Crystal record: SrPtSn2Si (I4mm)

This crystal was built from BaPtSn3 (I4mm) by replacing 33.3% of the Sn by Si in an ordered pattern, then replacing Ba by Sr.

How was it computed?
The geometry is from PBEsol (our DFT code, 420 eV cutoff) under symmetry constraints. Values from the hybrid HSE06 (our DFT code), the machine-learned potential PET-OMat-S and the hybrid HISS (our DFT code) follow a separate relaxation.

Computing times, on virtual CPUs of a shared AMD EPYC server
Method | k-points | One run
PBEsol (our DFT code) | 9×9×9 | 44 s on 1 CPU
r2SCAN (our DFT code) | 9×9×9 | 41 s on 1 CPU
MS1 (VASP) | 9×9×9 | not given
HSE06 (our DFT code) | 7×7×7 | 60 s on 4 CPUs
HISS (our DFT code) | 7×7×7 | 60 s on 4 CPUs
PET-OMat-S | n/a | under 1 s on 1 CPU
One run is the wall time to compute the 5-atom cell from scratch, at fixed geometry with those k-points, plus any analysis of its bands, orbitals and charges, which differs between methods.

HSE06 tends to make a metal's bands too wide and its moments too large, so a GGA is often nearer to measurement. HISS tends to make a metal's bands too wide and its moments too large, so a GGA is often nearer to measurement. HISS is a doubly range-separated hybrid on PBE, with exact exchange only at middle range. The density of states is a broadened average over interpolated bands, and can be 20% or more from the value at the Fermi level itself.

Where are the atoms?
{"space_group": "I4mm (No. 107)", "abc_angstrom": [4.64, 4.64, 10.657], "angles": [90, 90, 90], "sites": [["Si", "2a", 0, 0, 0.4158], ["Sn", "4b", 0, 0.5, 0.2601], ["Sr", "2a", 0, 0, 0.0026], ["Pt", "2a", 0, 0, 0.6325]]}

What does the calculation predict?
Formation energy (eV/atom): PBEsol gives −0.656, HSE06 gives −0.651, PET-OMat-S gives −0.600
Volume per atom (Å³): PBEsol gives 22.95, HSE06 gives 23.25, PET-OMat-S gives 23.89, HISS gives 22.96
Bulk modulus (GPa): PBEsol gives 80, HSE06 gives 79, PET-OMat-S gives 68
Density of states at E_F (states/eV per atom): PBEsol gives 0.28, HSE06 gives 0.21, HISS gives 0.20
Shear modulus (GPa): PBEsol gives 34, HSE06 gives 40, PET-OMat-S gives 26
Debye temperature from elasticity (K): PBEsol gives 244, HSE06 gives 263, PET-OMat-S gives 214

It has no band gap in PBEsol. It has none in HSE06 or HISS either.

What is known of its stability?
At 0 K, PBEsol finds no imaginary vibration at the zone centre.